Cubic RuPdP from first principles

The starting structure is a calculated one from the Alexandria database (agm001236347).

Our DFT code relaxed the cell in r2SCAN, with our DFT code's soft PAW datasets, plane waves to 500 eV, Gaussian smearing of 0.1 eV. A copy was also relaxed with the hybrid HSE06 (our DFT code).

Computing times, on virtual CPUs of a shared Intel Xeon server
Method | k-points | One run
r2SCAN (our DFT code) | 12×12×12 | 32 s on 1 CPU
r2SCAN+SOC (our DFT code) | 12×12×12 | 80 s on 1 CPU
MS0 (VASP) | 12×12×12 | not given
HSE06 (our DFT code) | 10×10×10 | 60 s on 4 CPUs
HSE12 (our DFT code) | 10×10×10 | 60 s on 4 CPUs
RPA@r2SCAN (VASP) | n/a | not given
PBEsol+DMFT (w2dynamics) | 18×18×18 | not given
One run is the wall time to compute the 3-atom cell from scratch, at fixed geometry with those k-points, plus any analysis of its bands, orbitals and charges, which differs between methods. The RPA's time for a cell covers about twenty starts of its program, on the primitive cell and several k-meshes, which count as one run. DMFT's k-points and times are for primitive cells, which can have fewer atoms, and one run covers its bands and all the iterations of its loop.

The formation energy's elemental references include orthorhombic P. The plasma energy is the unscreened one, from the bands' slopes on the Fermi surface, which was sampled on a fine grid of its own, and not on the k-mesh. It is not the plasmon's energy, which is shifted by transitions between bands. Among metals that have been measured, Drude fits to optical data mostly come within 10% of such values for simple and noble metals. They are up to about 40% lower for transition metals and their compounds, and lower still for strongly correlated ones. The resistivity is only the part that phonons cause in a perfect, ordered crystal, by the Boltzmann equation with harmonic phonons and no thermal expansion. In tests, half of 74 compounds measured 1.1 to 2 times r2SCAN's value, or 1.2 to 2.1 times PBEsol's, in part from their defects. A quarter measured more, carbides often several times as much, and a few about a third less than was computed. HSE06 tends to make a metal's bands too wide and its moments too large, so a GGA is often nearer to measurement.

The crystal is cubic (F-43m). Its primitive cell in POSCAR format:
RuPdP
1.0
0 2.779 2.779
2.779 0 2.779
2.779 2.779 0
P Ru Pd
1 1 1
Direct
0.75 0.75 0.75
0 0 0
0.5 0.5 0.5

Method | Formation energy (eV/atom) | Volume per atom (Å³) | Resistivity from phonons at 300 K (mean over directions), in μΩ cm | Drude plasma energy (mean over directions), in eV
r2SCAN | −0.529 | 14.31 | 5.3 | 6.29
HSE06 | −0.627 | 14.06 | n/a | n/a

It has no band gap in r2SCAN, and the states at the Fermi level are mainly Ru d. It has none in HSE06 or HSE12 either. Dynamical mean-field theory (PBEsol+DMFT in w2dynamics; U = 5.1 eV and J = 0.7 eV on Pd d; U = 4.7 eV and J = 0.62 eV on Ru d; a static U of 2 eV on P p) describes the paramagnet at 600 K. Such results depend on U and J, and some true Mott insulators stay metals. The paramagnet is a Fermi liquid. It has a mass enhancement of 1.1 and no large unscreened d moment.

At 0 K, r2SCAN finds no imaginary vibration in a supercell of 192 atoms. The RPA's numerical error is about 5 meV per atom in a crystal with a clear gap and 15 in one without, or at times three times that, so it doesn't resolve smaller differences. In RPA@r2SCAN (VASP), at the r2SCAN geometry, this crystal's formation energy from the elements is −0.412 eV/atom.